Relaxed structures: TiFeCoSi

In TiFeCoSi, every Ti atom was replaced by V, Zr or Hf. Each began in the structure of TiFeCoSi, and the atoms and the lattice relaxed within its symmetry.

ZrFeCoSi (P4222), held on the lattice of TiFeCoSi, relaxed in PBEsol (VASP):
{"group": "P4_222", "cell": {"a": 5.684, "c": 5.639}, "sites": [["Co", "4n", 0.2749, 0.2749, 0.25], ["Fe", "4o", 0.264, 0.264, 0.75], ["Si", "2b", 0.5, 0.5, 0], ["Si", "2c", 0, 0.5, 0], ["Zr", "2a", 0, 0, 0], ["Zr", "2d", 0, 0.5, 0.5]]}
